Cubic Ce3FeIn from first principles

Ce3FeIn was derived from La3FeIn (Pm-3m) by replacing La by Ce.

The geometry is from PBEsol (VASP, 500 eV cutoff) under symmetry constraints. Single-point runs followed with the hybrid HSE06 (our DFT code). Values from the machine-learned potential PET-OMat-S follow a separate relaxation.

Computing times, on virtual CPUs of a shared Intel Xeon server
Method | k-points | One run
PBEsol (VASP) | 7×7×7 | not given
r2SCAN (our DFT code) | 7×7×7 | 24 s on 1 CPU
HSE06 (our DFT code) | 6×6×6 | 2.6 min on 4 CPUs
PET-OMat-S | n/a | under 1 s on 1 CPU
One run is the wall time to compute the 5-atom cell from scratch, at fixed geometry with those k-points, plus any analysis of its bands, orbitals and charges, which differs between methods.

A machine-learned potential finds that this structure, once disturbed, distorts and gains at least 7 meV per atom. The properties listed below are for a state with no moment on Fe. PBEsol: Without U the 4f levels lie too near the Fermi level. HSE06: An open 4f shell can settle in one of several states, which need not be the lowest. HSE06 tends to make a metal's bands too wide and its moments too large, so a GGA is often nearer to measurement. The density of states is a broadened average over interpolated bands, and can be 20% or more from the value at the Fermi level itself.

The crystal is cubic (Pm-3m). Its primitive cell in fractional coordinates:
a, b, c = 4.998, 4.998, 4.998 Å; α, β, γ = 90°, 90°, 90°
Fe 0.5 0.5 0.5
In 0 0 0
Ce 0 0.5 0.5
Ce 0.5 0 0.5
Ce 0.5 0.5 0

At 0 K, r2SCAN in our DFT code finds no imaginary vibration at the zone centre, though PET-OMat-S finds it unstable, with imaginary vibration in a supercell of 40 atoms (down to 95i cm⁻¹).

Property | Method and value
Formation energy (eV/atom) | PBEsol gives −0.177, PET-OMat-S gives −0.214
Volume per atom (Å³) | PBEsol gives 24.97, PET-OMat-S gives 26.34
Bulk modulus (GPa) | PET-OMat-S gives 57
Density of states at E_F (states/eV per atom) | PBEsol gives 3.86, HSE06 gives 1.18
Shear modulus (GPa) | PET-OMat-S gives 19
Debye temperature from elasticity (K) | PET-OMat-S gives 179

It has no band gap in PBEsol, and the states at the Fermi level are mainly Ce f. It has none in HSE06 either.